Computed properties of Fe8Sb3As (I4mm)

Fe8Sb3As was modelled from Fe2As (P4/nmm) by replacing 75% of the As by Sb in an ordered pattern.

The geometry is from r2SCAN (500 eV cutoff) under symmetry constraints. Values from the hybrid HSE06 and PBEsol follow a separate relaxation.

Computing times, on virtual CPUs of a shared AMD EPYC server
Method | k-points | One run
r2SCAN | 6×6×6 | 4.2 min on 1 CPU
PBEsol | 6×6×6 | 2.4 min on 1 CPU
r2SCAN+rVV10 | 6×6×6 | 4.6 min on 4 CPUs
HSE06 | 6×6×6 | 3.3 min on 16 CPUs
PBEsol+DMFT (w2dynamics) | 6×6×6 | not given
One run is the wall time to compute the 12-atom cell from scratch, at fixed geometry with those k-points, plus any analysis of its bands, orbitals and charges, which differs between methods. DMFT's k-points and times are for primitive cells, which can have fewer atoms, and one run covers its bands and all the iterations of its loop.

r2SCAN tends to overstate a metal's moments. HSE06 tends to make a metal's bands too wide and its moments too large, so a GGA is often nearer to measurement. Bulk Fe8Sb3As was computed with parallel spins. At its relaxed geometry under PBEsol, the lower of two antiparallel starts ends within 15 meV per magnetic atom, so the true order is left open. That test may not hold for r2SCAN, which finds much larger moments.

Formation energy (eV/atom): r2SCAN gives 0.050, HSE06 gives −0.006, PBEsol gives 0.042
Spin moment per atom (μB): r2SCAN gives 1.81, HSE06 gives 2.00, PBEsol gives 1.45
Volume per atom (Å³): r2SCAN gives 15.81, HSE06 gives 16.31, PBEsol gives 14.56
Bulk modulus (GPa): PBEsol gives 96

It has no band gap in r2SCAN, and the states at the Fermi level are mainly Fe d and Sb p. It has none in HSE06 either. Dynamical mean-field theory (PBEsol+DMFT in w2dynamics; U = 6.6 eV and J = 0.82 eV on Fe d; a static U of 2 eV on As p and 2 eV on Sb p) describes the paramagnet at 600 K. Such results depend on U and J, and some true Mott insulators stay metals. The paramagnet is a bad metal, in which d electrons of Fe scatter too strongly to form quasiparticles, so it has no mass enhancement. It has unscreened d moments of up to 2.4 μB.

At 0 K, r2SCAN finds no imaginary vibration at the zone centre, though the machine-learned potential SevenNet-l3i5 finds almost no stiffness against one strain. In r2SCAN it is unstable against its elements.

The crystal is tetragonal (I4mm). Its primitive cell in POSCAR format:
Fe8Sb3As
1.0
-3.9787 3.9787 0
-3.9787 -3.9787 0
3.9787 0 5.9942
Fe Sb As
8 3 1
Direct
0.0007 0.0031 0.0038
0.5031 0.5007 0.0038
0.0007 0.5007 0.0038
0.5031 0.0031 0.0038
0.8735 0.8735 0.2469
0.3735 0.3735 0.2469
0.6306 0.1306 0.7613
0.1254 0.6254 0.7508
0.1009 0.1009 0.7019
0.6009 0.6009 0.7019
0.4018 0.9018 0.3036
0.8857 0.3857 0.2714